Relaxed structures: Ga3ScAl2N6

Films of Ga3ScAl2N6 with (10-10) faces were cut to different thicknesses. Each has the bulk's composition, and bare surfaces. Indices refer to the conventional cell of the ordered crystal (P31m). On the hexagonal axes of the simpler crystal in which Sc and Al aren't told apart, (10-10) is of the type {11-20}. The in-plane lattice was held at the bulk's, and all atoms relaxed.

The (10-10) surface of Ga3ScAl2N6 (P31m), 4.8 Å film, relaxed in PBEsol (VASP):
12
Lattice="5.1028 0 0 0 5.5822 0 0 0 16.4896" pbc="T T F"
N 0.659 2.754 6.528
N 3.273 0.893 6.638
Al 5.045 1.128 6.81
Ga 2.464 2.557 6.784
Ga 2.615 0.013 8.245
N 0.669 0.171 8.245
N 3.08 3.714 8.245
Sc 0.095 3.769 8.245
Al 5.045 1.128 9.68
Ga 2.464 2.557 9.706
N 3.273 0.893 9.851
N 0.659 2.754 9.962

The (10-10) surface of Ga3ScAl2N6 (P31m), 9.7 Å film, relaxed in PBEsol (VASP):
24
Lattice="5.1028 0 0 0 5.5822 0 0 0 21.325" pbc="T T F"
N 0.651 2.742 6.522
N 3.262 0.914 6.665
Al 5.032 1.126 6.837
Ga 2.451 2.57 6.829
Ga 2.584 0.024 8.218
N 0.643 0.16 8.238
Sc 0.081 3.752 8.198
N 3.069 3.722 8.251
Al 0.039 0.934 9.874
N 3.239 0.916 9.861
Ga 2.568 2.751 9.914
N 0.62 2.718 9.976
N 0.62 5.509 11.349
Ga 2.568 5.542 11.411
Al 0.039 3.725 11.451
N 3.239 3.707 11.464
N 3.069 0.931 13.074
Sc 0.081 0.961 13.127
Ga 2.584 2.816 13.107
N 0.643 2.951 13.087
Al 5.032 3.917 14.488
Ga 2.451 5.361 14.496
N 3.262 3.705 14.66
N 0.651 5.533 14.803

The (10-10) surface of Ga3ScAl2N6 (P31m), 14.5 Å film, relaxed in PBEsol (VASP):
36
Lattice="5.1028 0 0 0 5.5822 0 0 0 26.1603" pbc="T T F"
N 0.647 2.748 6.521
N 3.257 0.919 6.667
Al 5.028 1.131 6.831
Ga 2.447 2.574 6.833
Ga 2.58 0.029 8.222
N 0.639 0.162 8.229
Sc 0.076 3.755 8.199
N 3.064 3.726 8.258
Al 0.034 0.935 9.861
N 3.234 0.918 9.865
Ga 2.561 2.754 9.917
N 0.613 2.717 9.974
N 0.619 5.5 11.328
Ga 2.568 5.551 11.428
Al 0.034 3.715 11.459
N 3.234 3.715 11.472
Sc 0.091 0.923 13.08
N 3.065 0.922 13.08
Ga 2.566 2.829 13.08
N 0.615 2.944 13.08
Al 0.034 3.715 14.701
N 3.234 3.715 14.688
Ga 2.568 5.551 14.732
N 0.619 5.5 14.833
N 0.613 2.717 16.187
Ga 2.561 2.754 16.243
Al 0.034 0.935 16.3
N 3.234 0.918 16.295
Ga 2.58 0.029 17.939
N 0.639 0.162 17.931
N 3.064 3.726 17.902
Sc 0.076 3.755 17.962
Al 5.028 1.131 19.33
Ga 2.447 2.574 19.327
N 3.257 0.919 19.493
N 0.647 2.748 19.639
